Relaxed structures: NiPt

In NiPt, every Ni atom was replaced by Al or Fe. Each began in the structure of NiPt, and the atoms and the lattice relaxed within its symmetry.

AlPt (R-3m), held on the lattice of NiPt, relaxed in PBEsol (GPAW):
{"group": "R-3m", "cell": {"a": 2.681, "c": 12.563}, "sites": [["Al", "3a", 0, 0, 0], ["Pt", "3b", 0, 0, 0.5]]}
